Relaxed structures: C14H18Br2I2N2

In C14H18Br2I2N2, every I atom was replaced by F, Cl or At. Each began in the structure of C14H18Br2I2N2, and the atoms and the lattice relaxed within its symmetry.

C14H18Br2I2N2 (P-1), relaxed in r2SCAN (our DFT code) (doubtful):
{"group": "P-1", "cell": {"a": 7.749, "b": 8.379, "c": 8.627, "alpha": 99.76, "beta": 100.15, "gamma": 112.21}, "sites": [["Br", "2i", 0.1239, 0.8249, 0.7011], ["C", "2i", 0.2144, 0.4739, 0.9168], ["C", "2i", 0.2389, 0.3288, 0.9553], ["C", "2i", 0.2632, 0.6244, 0.0409], ["C", "2i", 0.3137, 0.3366, 0.1167], ["C", "2i", 0.3369, 0.6286, 0.2013], ["C", "2i", 0.3396, 0.181, 0.1602], ["C", "2i", 0.387, 0.7878, 0.3371], ["H", "2i", 0.1573, 0.4699, 0.7913], ["H", "2i", 0.2012, 0.2081, 0.8624], ["H", "2i", 0.2437, 0.7394, 0.0151], ["H", "2i", 0.2557, 0.1351, 0.2459], ["H", "2i", 0.2908, 0.0728, 0.0504], ["H", "2i", 0.3062, 0.7521, 0.4271], ["H", "2i", 0.354, 0.8879, 0.2894], ["H", "2i", 0.4594, 0.153, 0.5998], ["H", "2i", 0.4907, 0.2155, 0.2183], ["I", "1b", 0, 0, 0.5], ["I", "1h", 0.5, 0.5, 0.5], ["N", "2i", 0.3621, 0.4858, 0.2351]]}

C14H18Br2I2N2 (P-1), relaxed in PBEsol (our DFT code):
{"group": "P-1", "cell": {"a": 7.698, "b": 8.468, "c": 8.579, "alpha": 99.8, "beta": 101.44, "gamma": 110.92}, "sites": [["Br", "2i", 0.1404, 0.8366, 0.705], ["C", "2i", 0.2125, 0.4699, 0.9088], ["C", "2i", 0.2371, 0.3264, 0.9503], ["C", "2i", 0.2593, 0.6189, 0.0333], ["C", "2i", 0.3101, 0.3344, 0.115], ["C", "2i", 0.3324, 0.6239, 0.197], ["C", "2i", 0.3352, 0.1814, 0.1624], ["C", "2i", 0.3832, 0.7814, 0.3329], ["H", "2i", 0.1563, 0.4656, 0.7798], ["H", "2i", 0.2002, 0.2057, 0.8563], ["H", "2i", 0.2387, 0.7332, 0.0047], ["H", "2i", 0.2492, 0.1391, 0.248], ["H", "2i", 0.2866, 0.0726, 0.0514], ["H", "2i", 0.3057, 0.7485, 0.4261], ["H", "2i", 0.346, 0.8803, 0.2837], ["H", "2i", 0.4601, 0.1596, 0.6029], ["H", "2i", 0.4879, 0.2131, 0.2257], ["I", "1b", 0, 0, 0.5], ["I", "1h", 0.5, 0.5, 0.5], ["N", "2i", 0.3579, 0.4827, 0.2332]]}

C14H18Br2I2N2 (P-1), relaxed in r2SCAN+D4 (our DFT code):
{"group": "P-1", "cell": {"a": 7.555, "b": 8.215, "c": 8.548, "alpha": 100.0, "beta": 99.99, "gamma": 113.07}, "sites": [["Br", "2i", 0.1193, 0.8138, 0.6953], ["C", "2i", 0.2109, 0.4717, 0.9111], ["C", "2i", 0.2352, 0.3236, 0.9494], ["C", "2i", 0.2604, 0.6255, 0.0374], ["C", "2i", 0.3108, 0.332, 0.1123], ["C", "2i", 0.3344, 0.6299, 0.1993], ["C", "2i", 0.3368, 0.1733, 0.1552], ["C", "2i", 0.3845, 0.792, 0.3375], ["H", "2i", 0.1533, 0.4672, 0.7843], ["H", "2i", 0.1972, 0.2002, 0.855], ["H", "2i", 0.2406, 0.7427, 0.0122], ["H", "2i", 0.2496, 0.125, 0.241], ["H", "2i", 0.2866, 0.0625, 0.0436], ["H", "2i", 0.2997, 0.7531, 0.427], ["H", "2i", 0.3514, 0.8943, 0.2902], ["H", "2i", 0.4573, 0.1455, 0.597], ["H", "2i", 0.4925, 0.2104, 0.2147], ["I", "1b", 0, 0, 0.5], ["I", "1h", 0.5, 0.5, 0.5], ["N", "2i", 0.3601, 0.4844, 0.2328]]}

C14H18Br2I2N2 (P-1), relaxed in LDA (CP2K):
{"group": "P-1", "cell": {"a": 7.207, "b": 8.021, "c": 8.427, "alpha": 100.7, "beta": 99.81, "gamma": 112.57}, "sites": [["Br", "2i", 0.1276, 0.81, 0.6965], ["C", "2i", 0.2106, 0.4731, 0.9035], ["C", "2i", 0.2329, 0.3207, 0.9416], ["C", "2i", 0.2586, 0.6298, 0.0322], ["C", "2i", 0.3054, 0.3271, 0.1068], ["C", "2i", 0.3278, 0.1647, 0.1503], ["C", "2i", 0.3309, 0.6335, 0.1967], ["C", "2i", 0.3824, 0.7975, 0.3375], ["H", "2i", 0.1546, 0.4697, 0.7732], ["H", "2i", 0.1952, 0.1934, 0.8439], ["H", "2i", 0.2332, 0.1176, 0.2373], ["H", "2i", 0.2387, 0.7513, 0.0066], ["H", "2i", 0.2755, 0.0488, 0.0358], ["H", "2i", 0.295, 0.7579, 0.4306], ["H", "2i", 0.348, 0.9051, 0.2925], ["H", "2i", 0.4506, 0.139, 0.5953], ["H", "2i", 0.4907, 0.1998, 0.214], ["I", "1b", 0, 0, 0.5], ["I", "1h", 0.5, 0.5, 0.5], ["N", "2i", 0.3547, 0.4833, 0.2292]]}

C14H18Br2At2N2 (P-1), relaxed in r2SCAN (VASP) (doubtful):
{"group": "P-1", "cell": {"a": 7.66, "b": 8.348, "c": 8.762, "alpha": 100.29, "beta": 99.94, "gamma": 111.69}, "sites": [["At", "1b", 0, 0, 0.5], ["At", "1h", 0.5, 0.5, 0.5], ["Br", "2i", 0.1281, 0.8209, 0.7021], ["C", "2i", 0.215, 0.4751, 0.9151], ["C", "2i", 0.2389, 0.329, 0.9529], ["C", "2i", 0.2611, 0.6255, 0.0382], ["C", "2i", 0.3108, 0.3361, 0.1122], ["C", "2i", 0.332, 0.6288, 0.1965], ["C", "2i", 0.3355, 0.1791, 0.1543], ["C", "2i", 0.3793, 0.7881, 0.3308], ["H", "2i", 0.1602, 0.4718, 0.7912], ["H", "2i", 0.2031, 0.2081, 0.8608], ["H", "2i", 0.2416, 0.7411, 0.0131], ["H", "2i", 0.2481, 0.1333, 0.2371], ["H", "2i", 0.2882, 0.0707, 0.0455], ["H", "2i", 0.2981, 0.7517, 0.4196], ["H", "2i", 0.3436, 0.8879, 0.2843], ["H", "2i", 0.4657, 0.151, 0.6068], ["H", "2i", 0.4871, 0.2122, 0.2134], ["N", "2i", 0.3576, 0.4854, 0.2302]]}

C14H18Br2At2N2 (P-1), relaxed in PBEsol (our DFT code):
{"group": "P-1", "cell": {"a": 7.693, "b": 8.435, "c": 8.75, "alpha": 100.3, "beta": 100.87, "gamma": 110.84}, "sites": [["At", "1b", 0, 0, 0.5], ["At", "1h", 0.5, 0.5, 0.5], ["Br", "2i", 0.1414, 0.8338, 0.7073], ["C", "2i", 0.2143, 0.4716, 0.9117], ["C", "2i", 0.2387, 0.3274, 0.9511], ["C", "2i", 0.2593, 0.6208, 0.0347], ["C", "2i", 0.3098, 0.3348, 0.1121], ["C", "2i", 0.3306, 0.6249, 0.1947], ["C", "2i", 0.334, 0.1806, 0.157], ["C", "2i", 0.3784, 0.7822, 0.329], ["H", "2i", 0.1598, 0.468, 0.7856], ["H", "2i", 0.2032, 0.2063, 0.8582], ["H", "2i", 0.2389, 0.7357, 0.0078], ["H", "2i", 0.2468, 0.1374, 0.2404], ["H", "2i", 0.2865, 0.0715, 0.0475], ["H", "2i", 0.3, 0.7482, 0.4201], ["H", "2i", 0.3408, 0.8816, 0.282], ["H", "2i", 0.4655, 0.1578, 0.6079], ["H", "2i", 0.4861, 0.2121, 0.2189], ["N", "2i", 0.356, 0.4831, 0.2293]]}

C14H18Br2At2N2 (P-1), relaxed in r2SCAN+D4 (our DFT code):
{"group": "P-1", "cell": {"a": 7.529, "b": 8.217, "c": 8.723, "alpha": 100.56, "beta": 99.82, "gamma": 112.4}, "sites": [["At", "1b", 0, 0, 0.5], ["At", "1h", 0.5, 0.5, 0.5], ["Br", "2i", 0.1252, 0.8125, 0.6975], ["C", "2i", 0.2131, 0.4736, 0.9118], ["C", "2i", 0.2361, 0.3251, 0.949], ["C", "2i", 0.2599, 0.6266, 0.0363], ["C", "2i", 0.3083, 0.3324, 0.1088], ["C", "2i", 0.3306, 0.6297, 0.1952], ["C", "2i", 0.3323, 0.1728, 0.1499], ["C", "2i", 0.3775, 0.7912, 0.3312], ["H", "2i", 0.1582, 0.4701, 0.7873], ["H", "2i", 0.2, 0.202, 0.856], ["H", "2i", 0.2406, 0.7441, 0.0119], ["H", "2i", 0.2425, 0.1252, 0.2323], ["H", "2i", 0.2839, 0.0624, 0.0399], ["H", "2i", 0.2933, 0.752, 0.4191], ["H", "2i", 0.3419, 0.8926, 0.2855], ["H", "2i", 0.4645, 0.1452, 0.6046], ["H", "2i", 0.487, 0.2079, 0.2098], ["N", "2i", 0.3559, 0.4842, 0.2281]]}

C14H18Br2At2N2 (P-1), relaxed in LDA (CP2K):
{"group": "P-1", "cell": {"a": 7.22, "b": 8.037, "c": 8.549, "alpha": 101.16, "beta": 98.89, "gamma": 111.97}, "sites": [["At", "1b", 0, 0, 0.5], ["At", "1h", 0.5, 0.5, 0.5], ["Br", "2i", 0.1329, 0.8115, 0.7025], ["C", "2i", 0.2112, 0.4747, 0.9054], ["C", "2i", 0.2342, 0.3228, 0.9421], ["C", "2i", 0.2573, 0.6306, 0.0322], ["C", "2i", 0.3054, 0.3289, 0.1041], ["C", "2i", 0.3284, 0.6339, 0.1933], ["C", "2i", 0.3287, 0.167, 0.1459], ["C", "2i", 0.3774, 0.7973, 0.3318], ["H", "2i", 0.1561, 0.4719, 0.7777], ["H", "2i", 0.1978, 0.1959, 0.846], ["H", "2i", 0.2339, 0.1202, 0.2318], ["H", "2i", 0.2371, 0.7519, 0.0075], ["H", "2i", 0.2793, 0.052, 0.0331], ["H", "2i", 0.2911, 0.7584, 0.4248], ["H", "2i", 0.3415, 0.9041, 0.2881], ["H", "2i", 0.4572, 0.1394, 0.6042], ["H", "2i", 0.4898, 0.2012, 0.2075], ["N", "2i", 0.3529, 0.4843, 0.2251]]}
